Relaxed structures: HfZrO4

In HfZrO4, a fraction x of the Hf atoms was replaced by Sn. Every composition used one cell of 12 atoms with 2 of these sites, and the atoms and the lattice relaxed.

ZrSnO4 (I41/a), unstable to distortion according to a learned potential, relaxed in PBEsol (GPAW):
{"group": "I4_1/a", "origin": 2, "cell": {"a": 5.069, "c": 10.55}, "sites": [["O", "16f", 0.209, 0.4815, 0.7818], ["Sn", "4a", 0, 0.25, 0.125], ["Zr", "4b", 0, 0.25, 0.625]]}
